Relaxed structures: Sc2IrNi2Pt

Shear strain was applied to Sc2IrNi2Pt between [001] and [010]. The strain is the decrease of the right angle between them, in hundredths of a radian. Indices refer to the conventional cell of the ordered crystal (C2/c). On the hexagonal axes of the simpler crystal in which Ni and Pt aren't told apart, [001] is of the type <10-10> and [010] is of the type <11-20>. Only the atoms relaxed in the strained cells.

Sc2IrNi2Pt (C2/c), relaxed in r2SCAN+rVV10:
{"group": "C2/c", "cell": {"a": 9.1, "b": 5.003, "c": 8.408, "beta": 109.97}, "sites": [["Ir", "4d", 0.25, 0.25, 0.5], ["Ni", "4a", 0, 0, 0], ["Ni", "4e", 0, 0.2241, 0.25], ["Pt", "4b", 0, 0.5, 0], ["Sc", "8f", 0.1854, 0.2474, 0.8102]]}

Sc2IrNi2Pt (C2/c), relaxed in HISS:
{"group": "C2/c", "cell": {"a": 9.191, "b": 4.981, "c": 8.38, "beta": 110.06}, "sites": [["Ir", "4d", 0.25, 0.25, 0.5], ["Ni", "4a", 0, 0, 0], ["Ni", "4e", 0, 0.2248, 0.25], ["Pt", "4b", 0, 0.5, 0], ["Sc", "8f", 0.1844, 0.2466, 0.8094]]}

Sc2IrNi2Pt (C2/c), relaxed in HSE06:
{"group": "C2/c", "cell": {"a": 9.184, "b": 5.001, "c": 8.408, "beta": 109.99}, "sites": [["Ir", "4d", 0.25, 0.25, 0.5], ["Ni", "4a", 0, 0, 0], ["Ni", "4e", 0, 0.2248, 0.25], ["Pt", "4b", 0, 0.5, 0], ["Sc", "8f", 0.1846, 0.2472, 0.8095]]}

Sc2IrNi2Pt (C2/c), +1.12% shear strain between [001] and [010], relaxed in r2SCAN:
{"group": "P-1", "cell": {"a": 5.019, "b": 5.201, "c": 8.435, "alpha": 107.11, "beta": 90.64, "gamma": 118.63}, "sites": [["Ir", "1a", 0, 0, 0], ["Ir", "1f", 0.5, 0, 0.5], ["Ni", "1e", 0.5, 0.5, 0], ["Ni", "1h", 0.5, 0.5, 0.5], ["Ni", "2i", 0.2761, 0.5003, 0.2502], ["Pt", "1c", 0, 0.5, 0], ["Pt", "1g", 0, 0.5, 0.5], ["Sc", "2i", 0.0665, 0.129, 0.69], ["Sc", "2i", 0.4388, 0.8704, 0.8102]]}

Sc2IrNi2Pt (C2/c), +1.12% shear strain between [001] and [010], relaxed in PBEsol:
{"group": "P-1", "cell": {"a": 4.994, "b": 5.161, "c": 8.414, "alpha": 107.09, "beta": 90.64, "gamma": 118.71}, "sites": [["Ir", "1a", 0, 0, 0], ["Ir", "1f", 0.5, 0, 0.5], ["Ni", "1e", 0.5, 0.5, 0], ["Ni", "1h", 0.5, 0.5, 0.5], ["Ni", "2i", 0.2736, 0.5002, 0.2502], ["Pt", "1c", 0, 0.5, 0], ["Pt", "1g", 0, 0.5, 0.5], ["Sc", "2i", 0.0656, 0.128, 0.6896], ["Sc", "2i", 0.4388, 0.8714, 0.8106]]}

Sc2IrNi2Pt (C2/c), +1.12% shear strain between [001] and [010], relaxed in HISS:
{"group": "P-1", "cell": {"a": 4.982, "b": 5.219, "c": 8.379, "alpha": 107.25, "beta": 90.64, "gamma": 118.29}, "sites": [["Ir", "1a", 0, 0, 0], ["Ir", "1f", 0.5, 0, 0.5], ["Ni", "1e", 0.5, 0.5, 0], ["Ni", "1h", 0.5, 0.5, 0.5], ["Ni", "2i", 0.2753, 0.5002, 0.2502], ["Pt", "1c", 0, 0.5, 0], ["Pt", "1g", 0, 0.5, 0.5], ["Sc", "2i", 0.0677, 0.1305, 0.6908], ["Sc", "2i", 0.4385, 0.8682, 0.8095]]}

Sc2IrNi2Pt (C2/c), +1.12% shear strain between [001] and [010], relaxed in HSE06:
{"group": "P-1", "cell": {"a": 5.001, "b": 5.22, "c": 8.408, "alpha": 107.17, "beta": 90.64, "gamma": 118.4}, "sites": [["Ir", "1a", 0, 0, 0], ["Ir", "1f", 0.5, 0, 0.5], ["Ni", "1e", 0.5, 0.5, 0], ["Ni", "1h", 0.5, 0.5, 0.5], ["Ni", "2i", 0.2754, 0.5003, 0.2502], ["Pt", "1c", 0, 0.5, 0], ["Pt", "1g", 0, 0.5, 0.5], ["Sc", "2i", 0.067, 0.1303, 0.6906], ["Sc", "2i", 0.4382, 0.8687, 0.8096]]}

Sc2IrNi2Pt (C2/c), +2.25% shear strain between [001] and [010], relaxed in r2SCAN:
{"group": "P-1", "cell": {"a": 5.019, "b": 5.193, "c": 8.435, "alpha": 106.82, "beta": 91.29, "gamma": 118.46}, "sites": [["Ir", "1a", 0, 0, 0], ["Ir", "1f", 0.5, 0, 0.5], ["Ni", "1e", 0.5, 0.5, 0], ["Ni", "1h", 0.5, 0.5, 0.5], ["Ni", "2i", 0.2763, 0.5006, 0.2504], ["Pt", "1c", 0, 0.5, 0], ["Pt", "1g", 0, 0.5, 0.5], ["Sc", "2i", 0.0655, 0.1286, 0.6901], ["Sc", "2i", 0.4393, 0.8701, 0.8103]]}

Sc2IrNi2Pt (C2/c), +2.25% shear strain between [001] and [010], relaxed in PBEsol:
{"group": "P-1", "cell": {"a": 4.994, "b": 5.153, "c": 8.412, "alpha": 92.29, "beta": 106.17, "gamma": 118.54}, "sites": [["Ir", "1a", 0, 0, 0], ["Ir", "1g", 0, 0.5, 0.5], ["Ni", "1b", 0, 0, 0.5], ["Ni", "1e", 0.5, 0.5, 0], ["Ni", "2i", 0.0233, 0.25, 0.7496], ["Pt", "1c", 0, 0.5, 0], ["Pt", "1f", 0.5, 0, 0.5], ["Sc", "2i", 0.3714, 0.9395, 0.8107], ["Sc", "2i", 0.375, 0.438, 0.3103]]}

Sc2IrNi2Pt (C2/c), +2.25% shear strain between [001] and [010], relaxed in HISS:
{"group": "P-1", "cell": {"a": 4.982, "b": 5.21, "c": 8.379, "alpha": 106.96, "beta": 91.29, "gamma": 118.12}, "sites": [["Ir", "1a", 0, 0, 0], ["Ir", "1f", 0.5, 0, 0.5], ["Ni", "1e", 0.5, 0.5, 0], ["Ni", "1h", 0.5, 0.5, 0.5], ["Ni", "2i", 0.2755, 0.5005, 0.2503], ["Pt", "1c", 0, 0.5, 0], ["Pt", "1g", 0, 0.5, 0.5], ["Sc", "2i", 0.0663, 0.1298, 0.6909], ["Sc", "2i", 0.4391, 0.8677, 0.8097]]}

Sc2IrNi2Pt (C2/c), +2.25% shear strain between [001] and [010], relaxed in HSE06:
{"group": "P-1", "cell": {"a": 5.001, "b": 5.212, "c": 8.408, "alpha": 106.88, "beta": 91.29, "gamma": 118.23}, "sites": [["Ir", "1a", 0, 0, 0], ["Ir", "1f", 0.5, 0, 0.5], ["Ni", "1e", 0.5, 0.5, 0], ["Ni", "1h", 0.5, 0.5, 0.5], ["Ni", "2i", 0.2756, 0.5005, 0.2503], ["Pt", "1c", 0, 0.5, 0], ["Pt", "1g", 0, 0.5, 0.5], ["Sc", "2i", 0.0656, 0.1297, 0.6907], ["Sc", "2i", 0.4388, 0.8682, 0.8098]]}

Sc2IrNi2Pt (C2/c), +3.38% shear strain between [001] and [010], relaxed in r2SCAN:
{"group": "P-1", "cell": {"a": 5.019, "b": 5.184, "c": 8.416, "alpha": 92.77, "beta": 105.7, "gamma": 118.29}, "sites": [["Ir", "1a", 0, 0, 0], ["Ir", "1g", 0, 0.5, 0.5], ["Ni", "1b", 0, 0, 0.5], ["Ni", "1e", 0.5, 0.5, 0], ["Ni", "2i", 0.0262, 0.2504, 0.7495], ["Pt", "1c", 0, 0.5, 0], ["Pt", "1f", 0.5, 0, 0.5], ["Sc", "2i", 0.3705, 0.9405, 0.8104], ["Sc", "2i", 0.3742, 0.438, 0.3098]]}

Sc2IrNi2Pt (C2/c), +3.38% shear strain between [001] and [010], relaxed in PBEsol:
{"group": "P-1", "cell": {"a": 4.994, "b": 5.145, "c": 8.389, "alpha": 92.61, "beta": 105.66, "gamma": 118.37}, "sites": [["Ir", "1a", 0, 0, 0], ["Ir", "1g", 0, 0.5, 0.5], ["Ni", "1b", 0, 0, 0.5], ["Ni", "1e", 0.5, 0.5, 0], ["Ni", "2i", 0.0234, 0.25, 0.7494], ["Pt", "1c", 0, 0.5, 0], ["Pt", "1f", 0.5, 0, 0.5], ["Sc", "2i", 0.371, 0.9398, 0.8108], ["Sc", "2i", 0.3739, 0.4376, 0.3102]]}

Sc2IrNi2Pt (C2/c), +3.38% shear strain between [001] and [010], relaxed in r2SCAN+rVV10:
{"group": "P-1", "cell": {"a": 5.004, "b": 5.167, "c": 8.389, "alpha": 92.76, "beta": 105.7, "gamma": 118.3}, "sites": [["Ir", "1a", 0, 0, 0], ["Ir", "1g", 0, 0.5, 0.5], ["Ni", "1b", 0, 0, 0.5], ["Ni", "1e", 0.5, 0.5, 0], ["Ni", "2i", 0.0262, 0.2504, 0.7495], ["Pt", "1c", 0, 0.5, 0], ["Pt", "1f", 0.5, 0, 0.5], ["Sc", "2i", 0.371, 0.9406, 0.8105], ["Sc", "2i", 0.3742, 0.438, 0.3099]]}

Sc2IrNi2Pt (C2/c), +3.38% shear strain between [001] and [010], relaxed in HISS:
{"group": "P-1", "cell": {"a": 4.983, "b": 5.202, "c": 8.366, "alpha": 93.17, "beta": 105.68, "gamma": 117.96}, "sites": [["Ir", "1a", 0, 0, 0], ["Ir", "1g", 0, 0.5, 0.5], ["Ni", "1b", 0, 0, 0.5], ["Ni", "1e", 0.5, 0.5, 0], ["Ni", "2i", 0.0253, 0.2502, 0.7495], ["Pt", "1c", 0, 0.5, 0], ["Pt", "1f", 0.5, 0, 0.5], ["Sc", "2i", 0.3702, 0.9427, 0.8098], ["Sc", "2i", 0.3737, 0.438, 0.3089]]}

Sc2IrNi2Pt (C2/c), +3.38% shear strain between [001] and [010], relaxed in HSE06:
{"group": "P-1", "cell": {"a": 5.002, "b": 5.204, "c": 8.396, "alpha": 93.08, "beta": 105.68, "gamma": 118.07}, "sites": [["Ir", "1a", 0, 0, 0], ["Ir", "1g", 0, 0.5, 0.5], ["Ni", "1b", 0, 0, 0.5], ["Ni", "1e", 0.5, 0.5, 0], ["Ni", "2i", 0.0254, 0.2503, 0.7495], ["Pt", "1c", 0, 0.5, 0], ["Pt", "1f", 0.5, 0, 0.5], ["Sc", "2i", 0.3705, 0.9421, 0.8099], ["Sc", "2i", 0.3733, 0.4382, 0.3091]]}
